Crystal record: CrSbO4 (Cmmm)

This crystal was modelled from BiVO4 (Cmcm) by replacing V by Sb, then replacing Bi by Cr.

How was it computed?
We optimised the atoms and lattice with plane-wave r2SCAN in VASP, keeping the symmetry. We then ran the hybrid HSE06 (VASP) on the result. For comparison we relaxed it with PBEsol (VASP).

Computing times, on virtual CPUs of a shared Intel Xeon server
Method | k-points | One run
r2SCAN (VASP) | 8×8×12 | 7.2 min on 1 CPU
PBEsol (VASP) | 8×8×12 | 5.2 min on 1 CPU
r2SCAN+SOC (VASP) | 8×8×12 | 5 min on 8 CPUs
SCAN (VASP) | 8×8×12 | 2.5 min on 4 CPUs
HSE06 (VASP) | 4×4×7 | 11 min on 16 CPUs
HSE12s (VASP) | 4×4×7 | 13 min on 16 CPUs
One run is the wall time to compute the 6-atom cell from scratch, at fixed geometry with those k-points, plus any analysis of its bands, orbitals and charges, which differs between methods.

Spin-orbit coupling is left out of the properties listed below, though the crystal holds Sb. Bulk CrSbO4 was computed with parallel spins. At its relaxed geometry under PBEsol, the lower of two antiparallel starts ends within 15 meV per magnetic atom, so the true order is left open.

Where are the atoms?
The crystal is orthorhombic (Cmmm). Its primitive cell in extended XYZ format, in Å:
6
Lattice="3.1984 -3.2788 0 3.1984 3.2788 0 0 0 3.0886" pbc="T T T"
O 3.198 -1.281 0
O 3.198 1.281 0
O 5.153 0 1.544
O 1.244 0 1.544
Sb 3.198 0 1.544
Cr 0 0 0

What does the calculation predict?
Property | Method and value
Band gap (eV) | r2SCAN gives 0.75, HSE06 gives 2.50, PBEsol gives 0.00
Formation energy (eV/atom) | r2SCAN gives −1.985, PBEsol gives −1.733
Spin moment per atom (μB) | r2SCAN gives 0.50, HSE06 gives 0.50, PBEsol gives 0.50
Volume per atom (Å³) | r2SCAN gives 10.80, PBEsol gives 10.78
Bulk modulus (GPa) | r2SCAN gives 231, PBEsol gives 217

In r2SCAN the valence edge is mainly Cr d and O p; the conduction edge is mainly Cr d. The hybrid HSE12s in the program VASP disagrees on the band gap, giving 3.28 eV.

What has been measured?
A sample of this composition has been made, with a cell that fits P42/mnm (quoted by Hiroi, 2015).

What is known of its stability?
At 0 K, the machine-learned potential CHGNet 0.3.0 finds no imaginary vibration in a supercell of 48 atoms.